Relaxed structures: K4Na4SiGe3As8

Biaxial strain was applied to K4Na4SiGe3As8 in the (001) plane. Positive strain is tensile. Indices refer to the conventional cell of the ordered crystal (C2). The atoms and the rest of the lattice relaxed, so that the only stress is the imposed one.

K4Na4SiGe3As8 (C2), -1.2% biaxial strain in the (001) plane, relaxed in PBE (VASP):
{"group": "C2", "cell": {"a": 9.315, "b": 12.773, "c": 9.616, "beta": 91.88}, "sites": [["As", "4c", 0.03, 0.892, 0.7027], ["As", "4c", 0.0333, 0.391, 0.2128], ["As", "4c", 0.2118, 0.1064, 0.5339], ["As", "4c", 0.2198, 0.6076, 0.0375], ["Ge", "2a", 0, 0.5, 0], ["Ge", "4c", 0.2481, 0.9986, 0.7482], ["K", "4c", 0.0439, 0.642, 0.7054], ["K", "4c", 0.0465, 0.1415, 0.2081], ["Na", "4c", 0.2081, 0.8607, 0.0543], ["Na", "4c", 0.2083, 0.3599, 0.5485], ["Si", "2b", 0, 0.0007, 0.5]]}

K4Na4SiGe3As8 (C2), -2.4% biaxial strain in the (001) plane, relaxed in PBE (VASP):
{"group": "C2", "cell": {"a": 9.202, "b": 12.618, "c": 9.74, "beta": 92.1}, "sites": [["As", "4c", 0.0271, 0.8919, 0.7014], ["As", "4c", 0.0301, 0.391, 0.2116], ["As", "4c", 0.2144, 0.1072, 0.5355], ["As", "4c", 0.2225, 0.6081, 0.0391], ["Ge", "2a", 0, 0.5003, 0], ["Ge", "4c", 0.2482, 0.9985, 0.748], ["K", "4c", 0.0458, 0.6414, 0.7055], ["K", "4c", 0.0492, 0.1408, 0.2086], ["Na", "4c", 0.2083, 0.8606, 0.0576], ["Na", "4c", 0.2086, 0.36, 0.552], ["Si", "2b", 0, 0.0011, 0.5]]}

K4Na4SiGe3As8 (C2), -3.6% biaxial strain in the (001) plane, relaxed in PBE (VASP):
{"group": "C2", "cell": {"a": 9.089, "b": 12.463, "c": 9.873, "beta": 92.32}, "sites": [["As", "4c", 0.0245, 0.3919, 0.1998], ["As", "4c", 0.0268, 0.891, 0.7107], ["As", "4c", 0.2171, 0.6078, 0.0371], ["As", "4c", 0.2253, 0.1082, 0.5405], ["Ge", "2b", 0, 0.0001, 0.5], ["Ge", "4c", 0.2483, 0.4985, 0.248], ["K", "4c", 0.0483, 0.141, 0.2056], ["K", "4c", 0.0521, 0.6402, 0.709], ["Na", "4c", 0.2076, 0.3606, 0.5631], ["Na", "4c", 0.2082, 0.86, 0.0538], ["Si", "2a", 0, 0.5016, 0]]}

K4Na4SiGe3As8 (C2), -3.6% biaxial strain in the (001) plane, other dimensions held, relaxed in PBE (VASP):
{"group": "C2", "cell": {"a": 9.089, "b": 12.463, "c": 9.496, "beta": 91.58}, "sites": [["As", "4c", 0.0262, 0.89, 0.7047], ["As", "4c", 0.0291, 0.3889, 0.2148], ["As", "4c", 0.214, 0.1096, 0.5339], ["As", "4c", 0.2216, 0.6108, 0.0378], ["Ge", "2a", 0, 0.4998, 0], ["Ge", "4c", 0.2485, 0.9984, 0.748], ["K", "4c", 0.0465, 0.641, 0.7062], ["K", "4c", 0.049, 0.1403, 0.2085], ["Na", "4c", 0.2055, 0.8609, 0.0544], ["Na", "4c", 0.2067, 0.3597, 0.5497], ["Si", "2b", 0, 0.0009, 0.5]]}
